Crystal record: Zr3NbTe8 (R-3m)

The starting structure is a calculated one from the Alexandria database (agm006023957).

The geometry is from r2SCAN+D3(BJ) (our DFT code, 500 eV cutoff) under symmetry constraints. Single-point runs followed with the hybrid HSE06+D3(BJ) (our DFT code). Values from rVV10 (our DFT code) and BEEF-vdW (VASP) follow a separate relaxation.

Computing times, on virtual CPUs of a shared AMD EPYC server
Method | k-points | One run
r2SCAN+D3(BJ) (our DFT code) | 5×5×5 | 76 s on 1 CPU
r2SCAN+D3(BJ) (VASP) | 5×5×5 | not given
rVV10 (our DFT code) | 5×5×5 | 50 s on 1 CPU
BEEF-vdW (VASP) | 5×5×5 | not given
r2SCAN (our DFT code) | 5×5×5 | 56 s on 1 CPU
HSE06+D3(BJ) (our DFT code) | 5×5×5 | 81 s on 12 CPUs
One run is the wall time to compute the 12-atom cell from scratch, at fixed geometry with those k-points, plus any analysis of its bands, orbitals and charges, which differs between methods.

HSE06+D3(BJ) tends to make a metal's bands too wide and its moments too large, so a GGA is often nearer to measurement. BEEF-vdW is a GGA with nonlocal correlation for dispersion forces, fitted with surface chemistry in mind. The density of states is a broadened average over interpolated bands, and can be 20% or more from the value at the Fermi level itself.

The crystal is trigonal (R-3m). Its primitive cell in POSCAR format:
Zr3NbTe8
1.0
2.209 3.888 7.0227
-4.5251 0 6.9884
2.209 -3.888 7.0227
Zr Nb Te
3 1 8
Direct
0 0 0
0.5 0.5 0
0 0.5 0.5
0.5 0 0.5
0.2533 0.7533 0.2533
0.7467 0.2467 0.7467
0.2518 0.2413 0.2518
0.7482 0.7587 0.7482
0.2587 0.2482 0.7482
0.7413 0.7518 0.2518
0.2518 0.7518 0.7413
0.7482 0.2482 0.2587

Property | Method and value
Formation energy (eV/atom) | r2SCAN+D3(BJ) gives −0.889, rVV10 gives −0.690, BEEF-vdW gives −0.727
Volume per atom (Å³) | r2SCAN+D3(BJ) gives 30.60, rVV10 gives 31.28, BEEF-vdW gives 32.07
Bulk modulus (GPa) | rVV10 gives 29
Density of states within 0.4 eV of E_F (states/eV per atom) | r2SCAN+D3(BJ) gives 0.42, HSE06+D3(BJ) gives 0.34, rVV10 gives 0.49, BEEF-vdW gives 0.48
Shear modulus (GPa) | rVV10 gives 12
Highest phonon at Γ (cm⁻¹) | rVV10 gives 209

It has no band gap in r2SCAN+D3(BJ), and the states at the Fermi level are mainly Nb d, Zr d and Te p. It has none in HSE06+D3(BJ) either.

At 0 K, rVV10 finds no imaginary vibration at the zone centre.